Relaxed structures: InGaAlN3

Biaxial strain was applied to InGaAlN3 in the (001) plane. Positive strain is tensile. Indices refer to the conventional cell of the ordered crystal (Imm2). On the tetragonal axes of the simpler crystal in which Al and Ga aren't told apart, (001) is of the type {001}. The atoms and the rest of the lattice relaxed, so that the only stress is the imposed one.

InGaAlN3 (Imm2), relaxed in r2SCAN (GPAW):
{"group": "Imm2", "cell": {"a": 3.266, "b": 3.267, "c": 13.965}, "sites": [["Al", "2b", 0, 0.5, 0.3275], ["Ga", "2b", 0, 0.5, 0.6749], ["In", "2b", 0, 0.5, 0.9978], ["N", "2a", 0, 0, 0.0953], ["N", "2a", 0, 0, 0.399], ["N", "2a", 0, 0, 0.7555]]}

InGaAlN3 (Imm2), relaxed in PBE (CP2K):
{"group": "Imm2", "cell": {"a": 3.298, "b": 3.3, "c": 14.096}, "sites": [["Al", "2a", 0, 0, 0.3272], ["Ga", "2a", 0, 0, 0.6753], ["In", "2a", 0, 0, 0.9977], ["N", "2b", 0, 0.5, 0.0966], ["N", "2b", 0, 0.5, 0.398], ["N", "2b", 0, 0.5, 0.7552]]}

InGaAlN3 (Imm2), +1.2% biaxial strain in the (001) plane, relaxed in PBEsol (VASP):
{"group": "Imm2", "cell": {"a": 3.296, "b": 3.298, "c": 13.7}, "sites": [["Al", "2b", 0, 0.5, 0.3269], ["Ga", "2b", 0, 0.5, 0.6751], ["In", "2b", 0, 0.5, 0.9981], ["N", "2a", 0, 0, 0.097], ["N", "2a", 0, 0, 0.3985], ["N", "2a", 0, 0, 0.7544]]}

InGaAlN3 (Imm2), +1.2% biaxial strain in the (001) plane, relaxed in PBE (CP2K):
{"group": "Imm2", "cell": {"a": 3.337, "b": 3.339, "c": 13.904}, "sites": [["Al", "2a", 0, 0, 0.3271], ["Ga", "2a", 0, 0, 0.6755], ["In", "2a", 0, 0, 0.9976], ["N", "2b", 0, 0.5, 0.0968], ["N", "2b", 0, 0.5, 0.3976], ["N", "2b", 0, 0.5, 0.7554]]}

InGaAlN3 (Imm2), +2.4% biaxial strain in the (001) plane, relaxed in PBEsol (VASP):
{"group": "Imm2", "cell": {"a": 3.335, "b": 3.337, "c": 13.488}, "sites": [["Al", "2b", 0, 0.5, 0.3267], ["Ga", "2b", 0, 0.5, 0.6755], ["In", "2b", 0, 0.5, 0.998], ["N", "2a", 0, 0, 0.0972], ["N", "2a", 0, 0, 0.398], ["N", "2a", 0, 0, 0.7546]]}

InGaAlN3 (Imm2), +2.4% biaxial strain in the (001) plane, relaxed in PBE (CP2K):
{"group": "Imm2", "cell": {"a": 3.377, "b": 3.379, "c": 13.704}, "sites": [["Al", "2b", 0, 0.5, 0.3269], ["Ga", "2b", 0, 0.5, 0.6757], ["In", "2b", 0, 0.5, 0.9975], ["N", "2a", 0, 0, 0.097], ["N", "2a", 0, 0, 0.3973], ["N", "2a", 0, 0, 0.7557]]}

InGaAlN3 (Imm2), +3.6% biaxial strain in the (001) plane, relaxed in PBEsol (VASP):
{"group": "Imm2", "cell": {"a": 3.375, "b": 3.376, "c": 13.267}, "sites": [["Al", "2a", 0, 0, 0.3265], ["Ga", "2a", 0, 0, 0.6758], ["In", "2a", 0, 0, 0.9978], ["N", "2b", 0, 0.5, 0.0975], ["N", "2b", 0, 0.5, 0.3975], ["N", "2b", 0, 0.5, 0.7549]]}

InGaAlN3 (Imm2), +3.6% biaxial strain in the (001) plane, relaxed in r2SCAN (GPAW):
{"group": "Imm2", "cell": {"a": 3.384, "b": 3.385, "c": 13.325}, "sites": [["Al", "2b", 0, 0.5, 0.6731], ["Ga", "2b", 0, 0.5, 0.3242], ["In", "2b", 0, 0.5, 0.0026], ["N", "2a", 0, 0, 0.1024], ["N", "2a", 0, 0, 0.4039], ["N", "2a", 0, 0, 0.7439]]}

InGaAlN3 (Imm2), +3.6% biaxial strain in the (001) plane, relaxed in PBE (CP2K):
{"group": "Imm2", "cell": {"a": 3.417, "b": 3.418, "c": 13.497}, "sites": [["Al", "2b", 0, 0.5, 0.3267], ["Ga", "2b", 0, 0.5, 0.676], ["In", "2b", 0, 0.5, 0.9974], ["N", "2a", 0, 0, 0.0972], ["N", "2a", 0, 0, 0.3968], ["N", "2a", 0, 0, 0.7559]]}

InGaAlN3 (Imm2), +3.6% biaxial strain in the (001) plane, other dimensions held, relaxed in PBEsol (VASP):
{"group": "Imm2", "cell": {"a": 3.375, "b": 3.376, "c": 13.904}, "sites": [["Al", "2a", 0, 0, 0.3271], ["Ga", "2a", 0, 0, 0.675], ["In", "2a", 0, 0, 0.9981], ["N", "2b", 0, 0.5, 0.0967], ["N", "2b", 0, 0.5, 0.3987], ["N", "2b", 0, 0.5, 0.7545]]}

InGaAlN3 (Imm2), +3.6% biaxial strain in the (001) plane, other dimensions held, relaxed in PBE (CP2K):
{"group": "Imm2", "cell": {"a": 3.417, "b": 3.418, "c": 14.098}, "sites": [["Al", "2a", 0, 0, 0.3272], ["Ga", "2a", 0, 0, 0.6754], ["In", "2a", 0, 0, 0.9976], ["N", "2b", 0, 0.5, 0.0965], ["N", "2b", 0, 0.5, 0.3978], ["N", "2b", 0, 0.5, 0.7555]]}
